Relaxed structures: YSc2AlN4

In YSc2AlN4 at 6 GPa, every Y atom was replaced by Ga or Lu. Each began in the structure of YSc2AlN4, and the atoms and the lattice relaxed at 6 GPa within its symmetry.

YSc2AlN4 (I4/mmm), at 6 GPa, relaxed in PBEsol (VASP):
{"group": "I4/mmm", "cell": {"a": 4.518, "c": 8.717}, "sites": [["Al", "2b", 0, 0, 0.5], ["N", "4c", 0, 0.5, 0], ["N", "4e", 0, 0, 0.2694], ["Sc", "4d", 0, 0.5, 0.25], ["Y", "2a", 0, 0, 0]]}

GaSc2AlN4 (I4/mmm), at 6 GPa, relaxed in PBEsol (VASP):
{"group": "I4/mmm", "cell": {"a": 4.284, "c": 8.663}, "sites": [["Al", "2b", 0, 0, 0.5], ["Ga", "2a", 0, 0, 0], ["N", "4c", 0, 0.5, 0], ["N", "4e", 0, 0, 0.2622], ["Sc", "4d", 0, 0.5, 0.25]]}

LuSc2AlN4 (I4/mmm), at 6 GPa, relaxed in PBEsol (VASP):
{"group": "I4/mmm", "cell": {"a": 4.457, "c": 8.683}, "sites": [["Al", "2b", 0, 0, 0.5], ["Lu", "2a", 0, 0, 0], ["N", "4c", 0, 0.5, 0], ["N", "4e", 0, 0, 0.2651], ["Sc", "4d", 0, 0.5, 0.25]]}
